Relaxed structures: Ba2ScSnO6

In Ba2ScSnO6, a fraction x of the Sn atoms was replaced by Ta. Every composition used one cell of 20 atoms with 2 of these sites, and the atoms and the lattice relaxed.

Ba2ScSnO6 (P4/mmm), relaxed in r2SCAN:
{"group": "P4/mmm", "cell": {"a": 4.162, "c": 8.296}, "sites": [["Ba", "2g", 0, 0, 0.2459], ["O", "2e", 0, 0.5, 0.5], ["O", "2f", 0, 0.5, 0], ["O", "2h", 0.5, 0.5, 0.2552], ["Sc", "1c", 0.5, 0.5, 0], ["Sn", "1d", 0.5, 0.5, 0.5]]}

Ba2ScSnO6 (P4/mmm), relaxed in PBEsol:
{"group": "P4/mmm", "cell": {"a": 4.143, "c": 8.247}, "sites": [["Ba", "2g", 0, 0, 0.2449], ["O", "2e", 0, 0.5, 0.5], ["O", "2f", 0, 0.5, 0], ["O", "2h", 0.5, 0.5, 0.2536], ["Sc", "1c", 0.5, 0.5, 0], ["Sn", "1d", 0.5, 0.5, 0.5]]}

Ba2ScSnO6 (P4/mmm), relaxed in r2SCAN+D3(BJ)-ATM:
{"group": "P4/mmm", "cell": {"a": 4.152, "c": 8.276}, "sites": [["Ba", "2g", 0, 0, 0.2458], ["O", "2e", 0, 0.5, 0.5], ["O", "2f", 0, 0.5, 0], ["O", "2h", 0.5, 0.5, 0.255], ["Sc", "1c", 0.5, 0.5, 0], ["Sn", "1d", 0.5, 0.5, 0.5]]}

Ba2ScSnO6 (P4/mmm), relaxed in HSE06:
{"group": "P4/mmm", "cell": {"a": 4.153, "c": 8.297}, "sites": [["Ba", "2g", 0, 0, 0.2499], ["O", "2e", 0, 0.5, 0.5], ["O", "2f", 0, 0.5, 0], ["O", "2h", 0.5, 0.5, 0.2558], ["Sc", "1c", 0.5, 0.5, 0], ["Sn", "1d", 0.5, 0.5, 0.5]]}

Ba2ScSnO6 (P4/mmm), relaxed in HISS:
{"group": "P4/mmm", "cell": {"a": 4.13, "c": 8.277}, "sites": [["Ba", "2g", 0, 0, 0.2524], ["O", "2e", 0, 0.5, 0.5], ["O", "2f", 0, 0.5, 0], ["O", "2h", 0.5, 0.5, 0.2565], ["Sc", "1c", 0.5, 0.5, 0], ["Sn", "1d", 0.5, 0.5, 0.5]]}

Ba4Sc2TaSnO12 (I4/mmm), relaxed in PBEsol:
{"group": "I4/mmm", "cell": {"a": 5.813, "c": 16.505}, "sites": [["Ba", "8g", 0, 0.5, 0.1298], ["O", "4e", 0, 0, 0.1198], ["O", "4e", 0, 0, 0.3784], ["O", "8f", 0.25, 0.25, 0.25], ["O", "8h", 0.2431, 0.2431, 0], ["Sc", "4e", 0, 0, 0.2505], ["Sn", "2b", 0, 0, 0.5], ["Ta", "2a", 0, 0, 0]]}

Ba4Sc2TaSnO12 (I4/mmm), relaxed in r2SCAN+D3(BJ)-ATM:
{"group": "I4/mmm", "cell": {"a": 5.828, "c": 16.571}, "sites": [["Ba", "8g", 0, 0.5, 0.1293], ["O", "4e", 0, 0, 0.1192], ["O", "4e", 0, 0, 0.3791], ["O", "8f", 0.25, 0.25, 0.25], ["O", "8h", 0.2434, 0.2434, 0], ["Sc", "4e", 0, 0, 0.2507], ["Sn", "2b", 0, 0, 0.5], ["Ta", "2a", 0, 0, 0]]}

Ba4Sc2TaSnO12 (I4/mmm), relaxed in HSE06:
{"group": "I4/mmm", "cell": {"a": 5.826, "c": 16.623}, "sites": [["Ba", "8g", 0, 0.5, 0.1276], ["O", "4e", 0, 0, 0.1187], ["O", "4e", 0, 0, 0.3796], ["O", "8f", 0.25, 0.25, 0.25], ["O", "8h", 0.2432, 0.2432, 0], ["Sc", "4e", 0, 0, 0.2511], ["Sn", "2b", 0, 0, 0.5], ["Ta", "2a", 0, 0, 0]]}

Ba2ScTaO6 (P4/mmm), relaxed in r2SCAN:
{"group": "P4/mmm", "cell": {"a": 4.102, "c": 8.327}, "sites": [["Ba", "2g", 0, 0, 0.2294], ["O", "2e", 0, 0.5, 0.5], ["O", "2f", 0, 0.5, 0], ["O", "2h", 0.5, 0.5, 0.2664], ["Sc", "1c", 0.5, 0.5, 0], ["Ta", "1d", 0.5, 0.5, 0.5]]}

Ba2ScTaO6 (P4/mmm), relaxed in r2SCAN+D3(BJ)-ATM:
{"group": "P4/mmm", "cell": {"a": 4.094, "c": 8.304}, "sites": [["Ba", "2g", 0, 0, 0.2294], ["O", "2e", 0, 0.5, 0.5], ["O", "2f", 0, 0.5, 0], ["O", "2h", 0.5, 0.5, 0.266], ["Sc", "1c", 0.5, 0.5, 0], ["Ta", "1d", 0.5, 0.5, 0.5]]}

Ba2ScTaO6 (P4/mmm), relaxed in HSE06:
{"group": "P4/mmm", "cell": {"a": 4.094, "c": 8.317}, "sites": [["Ba", "2g", 0, 0, 0.2288], ["O", "2e", 0, 0.5, 0.5], ["O", "2f", 0, 0.5, 0], ["O", "2h", 0.5, 0.5, 0.2669], ["Sc", "1c", 0.5, 0.5, 0], ["Ta", "1d", 0.5, 0.5, 0.5]]}

Ba2ScTaO6 (P4/mmm), relaxed in HISS:
{"group": "P4/mmm", "cell": {"a": 4.081, "c": 8.291}, "sites": [["Ba", "2g", 0, 0, 0.229], ["O", "2e", 0, 0.5, 0.5], ["O", "2f", 0, 0.5, 0], ["O", "2h", 0.5, 0.5, 0.2672], ["Sc", "1c", 0.5, 0.5, 0], ["Ta", "1d", 0.5, 0.5, 0.5]]}
